Crystal record: AuAg2Sn (Ama2)

This crystal was built from AuCu2Sn (Ama2; itself made from Cu3Sn by substitution) by replacing Cu by Ag.

We optimised the atoms and lattice with plane-wave PBEsol in VASP, keeping the symmetry. For comparison we relaxed it with the machine-learned potential SevenNet-l3i5.

Computing times, on virtual CPUs of a shared server
Method | k-points | One run
PBEsol (VASP) | 9×8×8 | 2.9 min on 2 CPUs
TPSS (VASP) | 9×8×8 | 3.9 min on 12 CPUs
SevenNet-l3i5 | n/a | under 1 s on 1 CPU
One run is the wall time to compute the 8-atom cell from scratch, at fixed geometry with those k-points, plus any analysis of its bands, orbitals and charges, which differs between methods.

The density of states is a broadened average over interpolated bands, and can be 20% or more from the value at the Fermi level itself.

Formation energy (eV/atom): PBEsol gives −0.072, SevenNet-l3i5 gives −0.039
Volume per atom (Å³): PBEsol gives 18.26, SevenNet-l3i5 gives 19.63
Bulk modulus (GPa): SevenNet-l3i5 gives 69
Density of states at E_F (states/eV per atom): PBEsol gives 0.27

It has no band gap in PBEsol.

At 0 K, SevenNet-l3i5 finds no imaginary vibration in a supercell of 64 atoms.

data_AuAg2Sn
_symmetry_space_group_name_H-M 'Ama2'
_symmetry_Int_Tables_number 40
_cell_length_a 4.738
_cell_length_b 10.343
_cell_length_c 5.962
_cell_angle_alpha 90
_cell_angle_beta 90
_cell_angle_gamma 90
loop_
_atom_site_label
_atom_site_fract_x
_atom_site_fract_y
_atom_site_fract_z
Ag1 0.25 0.0822 0.7557
Ag2 0.25 0.3402 0.4979
Sn1 0.75 0.1647 0.4983
Au1 0.25 0.0869 0.2481